Relaxed structures: Cd2ZnS3

In Cd2ZnS3, one S atom in 18 (site 5 of 6) was replaced by P, As or Se. All runs used one cell of 36 atoms, in which the atoms and the lattice relaxed.

Cd2ZnS3 (Cm), relaxed in HSE06:
{"group": "Cm", "cell": {"a": 15.01, "b": 4.042, "c": 9.672, "beta": 105.51}, "sites": [["Cd", "2a", 0.1093, 0.5, 0.728], ["Cd", "2a", 0.2218, 0, 0.4457], ["Cd", "2a", 0.2798, 0, 0.0494], ["Cd", "2a", 0.4479, 0.5, 0.3861], ["S", "2a", 0.0068, 0, 0.6567], ["S", "2a", 0.0689, 0, 0.2457], ["S", "2a", 0.1755, 0.5, 0.9951], ["S", "2a", 0.243, 0.5, 0.6123], ["S", "2a", 0.3475, 0, 0.317], ["S", "2a", 0.4092, 0, 0.9231], ["Zn", "2a", 0.0532, 0.5, 0.1058], ["Zn", "2a", 0.3911, 0.5, 0.7811]]}

P substituting for S (site 5 of 6) in Cd2ZnS3 (Cm), 1 in 18, spin-polarized, relaxed in r2SCAN:
36
Lattice="7.5335 -6.0534 -0.0137 7.5335 6.0534 -0.0137 -2.5583 0 9.2245" pbc="T T T"
Cd 11.615 -2.018 0.307
Cd 4.106 0.03 0.444
Cd 11.639 1.988 0.431
Zn 8.111 4.036 0.894
Zn 8.049 -4.038 0.97
Zn 8.049 0.002 0.97
S 7.947 2.025 2.24
S 7.943 -2.018 2.251
S 0.414 -0.007 2.253
S 4.434 -4.048 2.935
S 4.434 0.012 2.935
S 4.408 4.036 2.851
Cd 5.763 -2.018 3.541
Cd 13.301 -0.031 3.522
Cd 5.767 2.049 3.535
Cd 9.744 -2.018 4.092
Cd 2.2 0.003 4.1
Cd 9.734 2.015 4.086
S 9.638 0.005 5.648
S 2.096 -2.018 5.654
S 2.104 2.013 5.662
S 5.95 -2.018 6.058
S -1.608 -0.011 6.072
S 5.925 2.029 6.058
Cd 7.312 -4.051 6.681
Cd 7.312 0.015 6.681
Cd 7.315 4.036 6.712
Zn 3.895 -2.018 7.189
Zn 11.413 0.018 7.254
Zn 3.879 2 7.268
S 3.813 -4.007 8.508
S 3.813 -0.029 8.508
P 3.828 4.036 8.505
S 0.155 -2.018 9.204
S 7.592 0.012 9.173
S 0.058 2.006 9.187

P substituting for S (site 5 of 6) in Cd2ZnS3 (Cm), 1 in 18, spin-polarized, relaxed in PBEsol (doubtful):
36
Lattice="7.4404 -5.987 -0.044 7.4404 5.987 -0.044 -2.5638 0 9.207" pbc="T T T"
Cd 11.541 -1.996 0.332
Cd 4.051 0.023 0.407
Cd 11.491 1.972 0.363
Zn 7.94 -3.994 0.93
Zn 7.94 0.003 0.93
Zn 7.956 3.991 0.881
S 7.822 -1.996 2.211
S 7.835 1.999 2.207
S 0.395 -0.003 2.251
S 4.354 -3.997 2.887
S 4.354 0.006 2.887
S 4.318 3.991 2.888
Cd 5.677 -1.996 3.518
Cd 13.125 -0.022 3.455
Cd 5.684 2.017 3.499
Cd 9.597 1.995 4.035
Cd 9.576 -1.996 4.059
Cd 2.157 0.001 4.079
S 2.04 -1.996 5.624
S 9.493 0.012 5.583
S 2.053 1.984 5.627
S 5.853 -1.996 6.013
S -1.587 0.014 6.037
S 5.853 1.982 5.993
Cd 7.22 -3.993 6.659
Cd 7.22 0.001 6.659
Cd 7.188 3.991 6.652
Zn 3.819 -1.996 7.159
Zn 11.27 -0.031 7.154
Zn 3.829 2.027 7.198
S 3.725 -3.981 8.451
S 3.725 -0.01 8.451
P 3.732 3.991 8.455
S 7.471 -0.01 9.131
S 0.081 -1.996 9.164
S 0.03 2.006 9.175

P substituting for S (site 5 of 6) in Cd2ZnS3 (Cm), 1 in 18, spin-polarized, relaxed in r2SCAN+D3(BJ):
36
Lattice="7.5003 -6.0187 -0.0164 7.5003 6.0187 -0.0164 -2.5504 0 9.1725" pbc="T T T"
Cd 11.566 -2.006 0.29
Cd 4.093 0.033 0.436
Cd 11.593 1.974 0.42
Zn 8.077 4.012 0.889
Zn 8.011 -4.015 0.964
Zn 8.011 0.002 0.964
S 7.907 -2.006 2.235
S 0.411 -0.009 2.24
S 7.911 2.015 2.223
S 4.383 4.012 2.826
S 4.412 -4.026 2.918
S 4.412 0.014 2.918
Cd 5.739 -2.006 3.518
Cd 13.243 -0.035 3.496
Cd 5.743 2.041 3.512
Cd 9.699 -2.006 4.065
Cd 2.188 0.003 4.074
Cd 9.688 2.003 4.058
S 2.084 -2.006 5.623
S 9.593 0.005 5.615
S 2.093 2.002 5.631
S 5.92 -2.006 6.022
S -1.608 -0.013 6.039
S 5.892 2.02 6.022
Cd 7.278 -4.029 6.637
Cd 7.278 0.017 6.637
Cd 7.283 4.012 6.673
Zn 3.875 -2.006 7.146
Zn 11.359 0.017 7.21
Zn 3.858 1.989 7.226
S 3.795 -3.982 8.457
S 3.795 -0.03 8.457
P 3.812 4.012 8.457
S 7.552 0.012 9.12
S 0.052 1.994 9.136
S 0.153 -2.006 9.157

P substituting for S (site 5 of 6) in Cd2ZnS3 (Cm), 1 in 18, spin-polarized, relaxed in HSE06:
36
Lattice="7.5224 -6.0948 0.026 7.5224 6.0948 0.026 -2.5058 0 9.2797" pbc="T T T"
Cd 11.45 -2.032 0.48
Cd 4.102 -0.01 0.486
Cd 11.625 2.042 0.513
Zn 8.052 -4.076 1.019
Zn 8.052 0.013 1.019
Zn 8.069 4.063 1.007
S 7.978 -2.032 2.302
S 0.45 0.008 2.306
S 7.972 2.023 2.332
S 4.467 4.063 2.902
S 4.462 -4.067 2.971
S 4.462 0.004 2.971
Cd 5.787 -2.032 3.593
Cd 13.305 -0.005 3.635
Cd 5.783 2.036 3.609
Cd 9.761 -2.032 4.174
Cd 2.23 -0.006 4.15
Cd 9.752 2.038 4.176
S 2.13 -2.032 5.701
S 9.639 0.009 5.702
S 2.117 2.022 5.675
S 5.992 -2.032 6.114
S -1.579 -0.026 6.11
S 5.943 2.058 6.136
Cd 7.315 -4.088 6.74
Cd 7.315 0.025 6.74
Cd 7.341 4.063 6.8
Zn 3.927 -2.032 7.266
Zn 3.855 2.015 7.324
Zn 11.378 0.017 7.35
S 3.856 -4.034 8.594
S 3.856 -0.029 8.594
P 3.916 4.063 8.587
S 7.664 0.044 9.235
S 0.141 1.988 9.209
S 0.184 -2.032 9.259

As substituting for S (site 5 of 6) in Cd2ZnS3 (Cm), 1 in 18, spin-polarized, relaxed in r2SCAN:
36
Lattice="7.5402 -6.0824 0.018 7.5402 6.0824 0.018 -2.5215 0 9.2279" pbc="T T T"
Cd 11.49 -2.027 0.377
Cd 4.12 0.019 0.474
Cd 11.66 2.008 0.492
Zn 8.063 -4.066 1.011
Zn 8.063 0.011 1.011
Zn 8.17 4.055 1.005
S 7.984 -2.027 2.279
S 0.444 0.004 2.285
S 7.985 2.023 2.303
S 4.445 4.055 2.851
S 4.468 -4.066 2.961
S 4.468 0.011 2.961
Cd 5.795 -2.027 3.561
Cd 13.327 -0.029 3.584
Cd 5.787 2.057 3.566
Cd 9.781 -2.027 4.137
Cd 2.229 -0.006 4.123
Cd 9.769 2.034 4.141
S 2.128 -2.027 5.681
S 9.663 0.011 5.676
S 2.123 2.016 5.658
S 5.989 -2.027 6.083
S -1.598 -0.026 6.074
S 5.942 2.054 6.092
Cd 7.328 -4.081 6.691
Cd 7.328 0.026 6.691
Cd 7.346 4.055 6.766
Zn 3.932 -2.027 7.217
Zn 11.416 0.083 7.286
Zn 3.876 1.945 7.268
S 3.862 -4.005 8.544
S 3.862 -0.05 8.544
As 3.887 4.055 8.556
S 0.214 -2.027 9.223
S 7.632 0.051 9.189
S 0.091 1.977 9.171

As substituting for S (site 5 of 6) in Cd2ZnS3 (Cm), 1 in 18, spin-polarized, relaxed in PBEsol (doubtful):
36
Lattice="7.4635 -6.0076 -0.0482 7.4635 6.0076 -0.0482 -2.5769 0 9.2112" pbc="T T T"
Cd 11.501 -2.003 0.349
Cd 4.067 0.032 0.412
Cd 11.531 1.971 0.364
Zn 7.96 -4.007 0.928
Zn 7.96 0.002 0.928
Zn 8.06 4.005 0.926
S 7.845 -2.003 2.209
S 7.856 2.004 2.206
S 0.392 -0.001 2.254
S 4.366 -4.01 2.893
S 4.366 0.005 2.893
S 4.327 4.005 2.9
Cd 13.158 -0.022 3.441
Cd 5.694 -2.003 3.512
Cd 5.695 2.025 3.49
Cd 9.625 2.004 4.031
Cd 9.605 -2.003 4.057
Cd 2.162 -0.001 4.079
S 2.037 -2.003 5.622
S 9.516 0.015 5.574
S 2.052 1.988 5.622
S 5.867 -2.003 6.012
S -1.58 0.021 6.033
S 5.883 1.981 5.985
Cd 7.242 -3.999 6.655
Cd 7.242 -0.006 6.655
Cd 7.199 4.005 6.652
Zn 3.825 -2.003 7.149
Zn 11.315 0.051 7.11
Zn 3.852 1.951 7.158
S 3.728 -3.975 8.454
S 3.728 -0.03 8.454
As 3.727 4.005 8.451
S 7.47 0.008 9.13
S 0.106 -2.003 9.166
S 0.007 1.994 9.178

As substituting for S (site 5 of 6) in Cd2ZnS3 (Cm), 1 in 18, spin-polarized, relaxed in r2SCAN+D3(BJ):
36
Lattice="7.5044 -6.0489 0.0117 7.5044 6.0489 0.0117 -2.5171 0 9.1791" pbc="T T T"
Cd 11.438 -2.016 0.359
Cd 4.107 0.021 0.466
Cd 11.611 1.995 0.477
Zn 8.022 -4.043 0.999
Zn 8.022 0.011 0.999
Zn 8.131 4.033 0.995
S 7.945 -2.016 2.258
S 0.438 0.002 2.269
S 7.943 2.014 2.281
S 4.416 4.033 2.832
S 4.444 -4.044 2.943
S 4.444 0.011 2.943
Cd 5.77 -2.016 3.537
Cd 5.759 2.048 3.542
Cd 13.263 -0.032 3.554
Cd 9.731 -2.016 4.107
Cd 2.214 -0.008 4.097
Cd 9.718 2.024 4.109
S 2.11 -2.016 5.649
S 9.611 0.012 5.639
S 2.107 2.004 5.627
S 5.954 -2.016 6.045
S -1.598 -0.027 6.043
S 5.906 2.043 6.055
Cd 7.289 -4.06 6.647
Cd 7.289 0.027 6.647
Cd 7.306 4.033 6.725
Zn 3.906 -2.016 7.173
Zn 11.356 0.082 7.238
Zn 3.852 1.934 7.226
S 3.839 -3.981 8.493
S 3.839 -0.052 8.493
As 3.861 4.033 8.502
S 7.585 0.053 9.134
S 0.081 1.963 9.123
S 0.208 -2.016 9.177

Se substituting for S (site 5 of 6) in Cd2ZnS3 (Cm), 1 in 18, relaxed in r2SCAN:
36
Lattice="7.5071 -6.0528 -0.0271 7.5071 6.0528 -0.0271 -2.5652 0 9.3279" pbc="T T T"
Cd 4.091 0.005 0.437
Cd 11.598 2.013 0.41
Cd 11.508 -2.018 0.459
Zn 8.026 -4.039 0.955
Zn 8.026 0.004 0.955
Zn 8.093 4.035 1.009
S 7.913 -2.018 2.246
S 0.412 0.006 2.289
S 7.919 2.011 2.262
S 4.405 -4.033 2.934
S 4.405 -0.002 2.934
S 4.389 4.035 2.966
Cd 13.25 0 3.54
Cd 5.747 -2.018 3.573
Cd 5.743 2.018 3.567
Cd 9.679 -2.018 4.131
Cd 2.189 -0.009 4.144
Cd 9.697 2.026 4.117
S 2.078 -2.018 5.717
S 9.584 0.015 5.671
S 2.077 2.003 5.698
S 5.914 -2.018 6.098
S -1.582 0.011 6.115
S 5.925 2.006 6.088
Cd 7.286 -4.029 6.76
Cd 7.286 -0.006 6.76
Cd 7.266 4.035 6.766
Zn 11.383 0.07 7.195
Zn 3.876 1.947 7.222
Zn 3.872 -2.018 7.264
S 3.787 -4.017 8.582
S 3.787 -0.018 8.582
Se 3.771 4.035 8.589
S 0.095 -2.018 9.282
S 7.56 0.018 9.253
S 0.053 1.999 9.28

Se substituting for S (site 5 of 6) in Cd2ZnS3 (Cm), 1 in 18, relaxed in PBEsol:
36
Lattice="7.445 -6.0043 -0.0277 7.445 6.0043 -0.0277 -2.545 0 9.2488" pbc="T T T"
Cd 4.056 0.005 0.434
Cd 11.501 1.997 0.406
Cd 11.412 -2.001 0.452
Zn 7.957 -4.007 0.95
Zn 7.957 0.004 0.95
Zn 8.025 4.003 1.005
S 7.849 -2.001 2.231
S 7.853 1.994 2.246
S 0.408 0.007 2.274
S 4.368 -4.001 2.909
S 4.368 -0.002 2.909
S 4.354 4.003 2.939
Cd 5.7 -2.001 3.543
Cd 13.141 0 3.509
Cd 5.696 2.001 3.537
Cd 9.6 -2.001 4.094
Cd 2.17 -0.008 4.108
Cd 9.615 2.01 4.08
S 9.501 0.014 5.617
S 2.056 1.988 5.644
S 2.058 -2.001 5.662
S 5.867 -2.001 6.046
S 5.879 1.99 6.034
S -1.566 0.011 6.062
Cd 7.228 -3.997 6.699
Cd 7.228 -0.006 6.699
Cd 7.208 4.003 6.705
Zn 11.286 0.072 7.131
Zn 3.836 -2.001 7.202
Zn 3.841 1.929 7.159
S 3.751 -3.984 8.51
S 3.751 -0.019 8.51
Se 3.738 4.003 8.515
S 0.096 -2.001 9.201
S 7.498 0.018 9.172
S 0.053 1.983 9.2

Se substituting for S (site 5 of 6) in Cd2ZnS3 (Cm), 1 in 18, relaxed in r2SCAN+D3(BJ):
36
Lattice="7.4723 -6.0165 -0.0304 7.4723 6.0165 -0.0304 -2.5575 0 9.2806" pbc="T T T"
Cd 11.458 -2.006 0.447
Cd 4.077 0.005 0.428
Cd 11.549 2 0.398
Zn 7.987 -4.015 0.949
Zn 7.987 0.004 0.949
Zn 8.055 4.011 1.002
S 7.875 -2.006 2.229
S 7.88 1.999 2.246
S 0.408 0.007 2.276
S 4.38 -4.009 2.915
S 4.38 -0.002 2.915
S 4.364 4.011 2.948
Cd 13.19 0 3.516
Cd 5.718 2.006 3.546
Cd 5.722 -2.006 3.552
Cd 9.629 -2.006 4.105
Cd 2.176 -0.009 4.12
Cd 9.648 2.015 4.09
S 9.536 0.014 5.639
S 2.065 -2.006 5.689
S 2.064 1.991 5.67
S 5.881 -2.006 6.064
S -1.58 0.011 6.084
S 5.893 1.994 6.053
Cd 7.251 -4.005 6.722
Cd 7.251 -0.006 6.722
Cd 7.231 4.011 6.728
Zn 3.85 -2.006 7.225
Zn 11.327 0.07 7.153
Zn 3.855 1.935 7.184
S 3.768 -3.993 8.535
S 3.768 -0.018 8.535
Se 3.752 4.011 8.543
S 0.089 -2.006 9.236
S 7.519 0.019 9.204
S 0.046 1.987 9.234

Se substituting for S (site 5 of 6) in Cd2ZnS3 (Cm), 1 in 18, relaxed in HSE06:
36
Lattice="7.5208 -6.0823 -0.0197 7.5208 6.0823 -0.0197 -2.5606 0 9.3509" pbc="T T T"
Cd 11.609 2.023 0.433
Cd 11.522 -2.027 0.479
Cd 4.088 0.004 0.453
Zn 8.043 -4.059 0.969
Zn 8.043 0.004 0.969
Zn 8.108 4.055 1.022
S 7.931 -2.027 2.274
S 0.415 0.006 2.309
S 7.936 2.021 2.289
S 4.421 -4.053 2.949
S 4.421 -0.002 2.949
S 4.407 4.055 2.978
Cd 5.753 -2.027 3.59
Cd 13.271 0 3.565
Cd 5.75 2.027 3.584
Cd 9.721 2.035 4.139
Cd 9.707 -2.027 4.153
Cd 2.2 -0.007 4.159
S 2.084 -2.027 5.718
S 9.603 0.013 5.682
S 2.082 2.014 5.702
S 5.946 -2.027 6.118
S -1.565 0.011 6.126
S 5.956 2.017 6.107
Cd 7.305 -4.05 6.783
Cd 7.305 -0.005 6.783
Cd 7.287 4.055 6.788
Zn 11.409 0.07 7.224
Zn 3.888 1.958 7.243
Zn 3.883 -2.027 7.284
S 3.791 -4.037 8.613
S 3.791 -0.018 8.613
Se 3.779 4.055 8.619
S 0.114 -2.027 9.298
S 7.594 0.017 9.277
S 0.073 2.011 9.297
